Crystal record: Pb5SnZnSe7 (R3m)

This crystal was modelled from Pb5SnZnTe7 (R3m; itself made from PbTe by substitution) by replacing Te by Se.

The geometry is from r2SCAN (VASP, 450 eV cutoff) under symmetry constraints. Single-point runs followed with the hybrid HSE06 (VASP). Values from PBEsol (VASP) follow a separate relaxation.

Computing times, on virtual CPUs of a shared AMD EPYC server
Method | k-points | One run
r2SCAN (VASP) | 7×7×7 | 5 min on 16 CPUs
PBEsol (VASP) | 7×7×7 | 3.5 min on 6 CPUs
OFR2 (VASP) | 7×7×7 | 4.7 min on 8 CPUs
HSE06 (VASP) | 4×4×4 | 57 min on 16 CPUs
One run is the wall time to compute the 14-atom cell from scratch, at fixed geometry with those k-points, plus any analysis of its bands, orbitals and charges, which differs between methods.

A machine-learned potential finds that this structure, once disturbed, distorts and gains at least 20 meV per atom. Spin-orbit coupling is left out of the properties listed below, though the crystal holds Pb. A review of the runs doubts the band gap from PBEsol (VASP), as this method may have relaxed the cell to another structure than the given one.

Property | r2SCAN | HSE06 | PBEsol
Band gap (eV) | 0.45 | 0.57 | 0.00
Formation energy (eV/atom) | −0.591 | n/a | −0.484
Volume per atom (Å³) | 27.76 | n/a | 26.54
Harmonic-mean electron mass (m_e) | 0.248 | n/a | n/a
Harmonic-mean hole mass (m_e) | 0.64 | n/a | n/a

In r2SCAN the conduction edge is mainly Pb p and Se s.

At 0 K, the machine-learned potential MACE-MPA-0 finds it unstable, with imaginary vibration at the zone centre (down to 31i cm⁻¹).

The crystal is trigonal (R3m). Its primitive cell in extended XYZ format, in Å:
14
Lattice="-4.2549 0 0 2.1275 -3.6849 0 2.1275 1.2283 24.7905" pbc="T T T"
Zn 0 0 16.033
Sn 2.127 -1.228 12.781
Se 0 -2.457 24.579
Se 0 0 20.875
Se 2.127 -1.228 17.101
Se 0 -2.457 14.363
Se 0 0 10.891
Se -2.127 -1.228 7.187
Se 0 -2.457 3.488
Pb 2.127 -1.228 22.899
Pb 0 -2.457 19.201
Pb 0 -2.457 9.209
Pb 0 0 5.511
Pb -2.127 -1.228 1.81

Zn has 6 Se at 2.68 to 2.97 Å; Sn has 6 Se at 2.92 to 3.10 Å; Pb has 6 Se at 2.97 to 3.23 Å.